Relaxed structures: Pd5InSb

In Pd5InSb, one Pd atom in 20 (12-fold site) was replaced by Co or Zn. All runs used one cell of 28 atoms, in which the atoms and the lattice relaxed.

Co substituting for Pd (12-fold site) in Pd5InSb (P4/mmm), 1 in 20, spin-polarized, relaxed in r2SCAN:
{"group": "I4/mmm", "cell": {"a": 8.138, "c": 14.58}, "sites": [["Co", "2a", 0, 0, 0], ["In", "8h", 0.2469, 0.2469, 0.5], ["Pd", "2b", 0, 0, 0.5], ["Pd", "4c", 0, 0.5, 0], ["Pd", "16n", 0, 0.2472, 0.1306], ["Pd", "16n", 0, 0.2505, 0.3648], ["Sb", "4d", 0, 0.5, 0.25], ["Sb", "4e", 0, 0, 0.2492]]}

Co substituting for Pd (12-fold site) in Pd5InSb (P4/mmm), 1 in 20, spin-polarized, relaxed in PBEsol:
{"group": "I4/mmm", "cell": {"a": 8.047, "c": 14.539}, "sites": [["Co", "2a", 0, 0, 0], ["In", "8h", 0.25, 0.25, 0], ["Pd", "2b", 0, 0, 0.5], ["Pd", "4c", 0, 0.5, 0], ["Pd", "16n", 0, 0.2473, 0.1314], ["Pd", "16n", 0, 0.2506, 0.3656], ["Sb", "4d", 0, 0.5, 0.25], ["Sb", "4e", 0, 0, 0.2497]]}

Zn substituting for Pd (12-fold site) in Pd5InSb (P4/mmm), 1 in 20, relaxed in r2SCAN:
{"group": "I4/mmm", "cell": {"a": 8.147, "c": 14.616}, "sites": [["In", "8h", 0.2427, 0.2427, 0.5], ["Pd", "2b", 0, 0, 0.5], ["Pd", "4c", 0, 0.5, 0], ["Pd", "16n", 0, 0.2466, 0.1293], ["Pd", "16n", 0, 0.2508, 0.364], ["Sb", "4d", 0, 0.5, 0.25], ["Sb", "4e", 0, 0, 0.249], ["Zn", "2a", 0, 0, 0]]}

Zn substituting for Pd (12-fold site) in Pd5InSb (P4/mmm), 1 in 20, relaxed in PBEsol:
{"group": "I4/mmm", "cell": {"a": 8.071, "c": 14.572}, "sites": [["In", "8h", 0.2432, 0.2432, 0.5], ["Pd", "2b", 0, 0, 0.5], ["Pd", "4c", 0, 0.5, 0], ["Pd", "16n", 0, 0.2472, 0.1296], ["Pd", "16n", 0, 0.2507, 0.3644], ["Sb", "4d", 0, 0.5, 0.25], ["Sb", "4e", 0, 0, 0.249], ["Zn", "2a", 0, 0, 0]]}
